Relaxed structures: TiTa2Mo3

In TiTa2Mo3, every Ti atom was replaced by Nb or W. Each began in the structure of TiTa2Mo3, and the atoms and the lattice relaxed within its symmetry.

TiTa2Mo3 (Cmm2), relaxed in PBEsol (our DFT code):
{"group": "Cmm2", "cell": {"a": 3.164, "b": 4.549, "c": 13.477}, "sites": [["Mo", "2a", 0, 0, 0.6688], ["Mo", "2b", 0, 0.5, 0.5088], ["Mo", "2b", 0, 0.5, 0.8282], ["Ta", "2a", 0, 0, 0.3415], ["Ta", "2b", 0, 0.5, 0.1635], ["Ti", "2a", 0, 0, 0.9892]]}

TiTa2Mo3 (Cmm2), relaxed in SOGGA (VASP):
{"group": "Cmm2", "cell": {"a": 3.158, "b": 4.541, "c": 13.456}, "sites": [["Mo", "2a", 0, 0, 0.6687], ["Mo", "2b", 0, 0.5, 0.5087], ["Mo", "2b", 0, 0.5, 0.8281], ["Ta", "2a", 0, 0, 0.3415], ["Ta", "2b", 0, 0.5, 0.1636], ["Ti", "2a", 0, 0, 0.9893]]}

TiTa2Mo3 (Cmm2), relaxed in LDA (VASP):
{"group": "Cmm2", "cell": {"a": 3.149, "b": 4.516, "c": 13.376}, "sites": [["Mo", "2a", 0, 0, 0.6692], ["Mo", "2b", 0, 0.5, 0.5085], ["Mo", "2b", 0, 0.5, 0.8293], ["Ta", "2a", 0, 0, 0.3407], ["Ta", "2b", 0, 0.5, 0.1626], ["Ti", "2a", 0, 0, 0.9898]]}

TiTa2Mo3 (Cmm2), relaxed in r2SCAN+SOC (our DFT code):
{"group": "Cmm2", "cell": {"a": 3.18, "b": 4.599, "c": 13.576}, "sites": [["Mo", "2a", 0, 0, 0.6684], ["Mo", "2b", 0, 0.5, 0.5087], ["Mo", "2b", 0, 0.5, 0.8274], ["Ta", "2a", 0, 0, 0.3422], ["Ta", "2b", 0, 0.5, 0.1646], ["Ti", "2a", 0, 0, 0.9888]]}

TiTa2Mo3 (Cmm2), relaxed in HSE12s (our DFT code):
{"group": "Cmm2", "cell": {"a": 3.167, "b": 4.592, "c": 13.536}, "sites": [["Mo", "2a", 0, 0, 0.6684], ["Mo", "2b", 0, 0.5, 0.5104], ["Mo", "2b", 0, 0.5, 0.8259], ["Ta", "2a", 0, 0, 0.3441], ["Ta", "2b", 0, 0.5, 0.1641], ["Ti", "2a", 0, 0, 0.987]]}

TiTa2Mo3 (Cmm2), relaxed in HSE06 (our DFT code):
{"group": "Cmm2", "cell": {"a": 3.167, "b": 4.593, "c": 13.561}, "sites": [["Mo", "2a", 0, 0, 0.6684], ["Mo", "2b", 0, 0.5, 0.5099], ["Mo", "2b", 0, 0.5, 0.8263], ["Ta", "2a", 0, 0, 0.3437], ["Ta", "2b", 0, 0.5, 0.1642], ["Ti", "2a", 0, 0, 0.9875]]}

TiTa2Mo3 (Cmm2), relaxed in WC (SIESTA):
{"group": "Cmm2", "cell": {"a": 3.173, "b": 4.558, "c": 13.514}, "sites": [["Mo", "2a", 0, 0, 0.6687], ["Mo", "2b", 0, 0.5, 0.5082], ["Mo", "2b", 0, 0.5, 0.8286], ["Ta", "2a", 0, 0, 0.3411], ["Ta", "2b", 0, 0.5, 0.1638], ["Ti", "2a", 0, 0, 0.9896]]}

NbTa2Mo3 (Cmm2), relaxed in PBEsol (our DFT code):
{"group": "Cmm2", "cell": {"a": 3.18, "b": 4.565, "c": 13.542}, "sites": [["Mo", "2a", 0, 0, 0.6666], ["Mo", "2b", 0, 0.5, 0.5079], ["Mo", "2b", 0, 0.5, 0.825], ["Nb", "2a", 0, 0, 0.9909], ["Ta", "2a", 0, 0, 0.3425], ["Ta", "2b", 0, 0.5, 0.1671]]}

NbTa2Mo3 (Cmm2), relaxed in SOGGA (VASP):
{"group": "Cmm2", "cell": {"a": 3.174, "b": 4.555, "c": 13.518}, "sites": [["Mo", "2a", 0, 0, 0.6667], ["Mo", "2b", 0, 0.5, 0.5079], ["Mo", "2b", 0, 0.5, 0.8252], ["Nb", "2a", 0, 0, 0.991], ["Ta", "2a", 0, 0, 0.3423], ["Ta", "2b", 0, 0.5, 0.1669]]}

NbTa2Mo3 (Cmm2), relaxed in r2SCAN+SOC (our DFT code):
{"group": "Cmm2", "cell": {"a": 3.202, "b": 4.604, "c": 13.629}, "sites": [["Mo", "2a", 0, 0, 0.6664], ["Mo", "2b", 0, 0.5, 0.5078], ["Mo", "2b", 0, 0.5, 0.8246], ["Nb", "2a", 0, 0, 0.991], ["Ta", "2a", 0, 0, 0.3425], ["Ta", "2b", 0, 0.5, 0.1676]]}

WTa2Mo3 (Cmm2), relaxed in PBEsol (our DFT code):
{"group": "Cmm2", "cell": {"a": 3.166, "b": 4.545, "c": 13.422}, "sites": [["Mo", "2a", 0, 0, 0.6682], ["Mo", "2b", 0, 0.5, 0.5074], ["Mo", "2b", 0, 0.5, 0.8303], ["Ta", "2a", 0, 0, 0.3399], ["Ta", "2b", 0, 0.5, 0.1618], ["W", "2a", 0, 0, 0.9924]]}

WTa2Mo3 (Cmm2), relaxed in SOGGA (VASP):
{"group": "Cmm2", "cell": {"a": 3.161, "b": 4.537, "c": 13.406}, "sites": [["Mo", "2a", 0, 0, 0.6682], ["Mo", "2b", 0, 0.5, 0.5075], ["Mo", "2b", 0, 0.5, 0.8301], ["Ta", "2a", 0, 0, 0.3399], ["Ta", "2b", 0, 0.5, 0.1619], ["W", "2a", 0, 0, 0.9924]]}

WTa2Mo3 (Cmm2), relaxed in LDA (VASP):
{"group": "Cmm2", "cell": {"a": 3.152, "b": 4.516, "c": 13.365}, "sites": [["Mo", "2a", 0, 0, 0.6681], ["Mo", "2b", 0, 0.5, 0.5072], ["Mo", "2b", 0, 0.5, 0.8303], ["Ta", "2a", 0, 0, 0.3398], ["Ta", "2b", 0, 0.5, 0.162], ["W", "2a", 0, 0, 0.9926]]}

WTa2Mo3 (Cmm2), relaxed in r2SCAN+SOC (our DFT code):
{"group": "Cmm2", "cell": {"a": 3.186, "b": 4.579, "c": 13.497}, "sites": [["Mo", "2a", 0, 0, 0.6683], ["Mo", "2b", 0, 0.5, 0.5073], ["Mo", "2b", 0, 0.5, 0.8304], ["Ta", "2a", 0, 0, 0.3399], ["Ta", "2b", 0, 0.5, 0.1617], ["W", "2a", 0, 0, 0.9925]]}

WTa2Mo3 (Cmm2), relaxed in HSE12s (our DFT code):
{"group": "Cmm2", "cell": {"a": 3.175, "b": 4.574, "c": 13.403}, "sites": [["Mo", "2a", 0, 0, 0.6685], ["Mo", "2b", 0, 0.5, 0.5089], ["Mo", "2b", 0, 0.5, 0.8294], ["Ta", "2a", 0, 0, 0.3413], ["Ta", "2b", 0, 0.5, 0.1612], ["W", "2a", 0, 0, 0.9907]]}

WTa2Mo3 (Cmm2), relaxed in HSE06 (our DFT code):
{"group": "Cmm2", "cell": {"a": 3.178, "b": 4.578, "c": 13.421}, "sites": [["Mo", "2a", 0, 0, 0.6684], ["Mo", "2b", 0, 0.5, 0.5086], ["Mo", "2b", 0, 0.5, 0.8295], ["Ta", "2a", 0, 0, 0.341], ["Ta", "2b", 0, 0.5, 0.1614], ["W", "2a", 0, 0, 0.9911]]}

WTa2Mo3 (Cmm2), relaxed in WC (SIESTA):
{"group": "Cmm2", "cell": {"a": 3.176, "b": 4.552, "c": 13.462}, "sites": [["Mo", "2a", 0, 0, 0.6682], ["Mo", "2b", 0, 0.5, 0.507], ["Mo", "2b", 0, 0.5, 0.8305], ["Ta", "2a", 0, 0, 0.3395], ["Ta", "2b", 0, 0.5, 0.162], ["W", "2a", 0, 0, 0.9928]]}
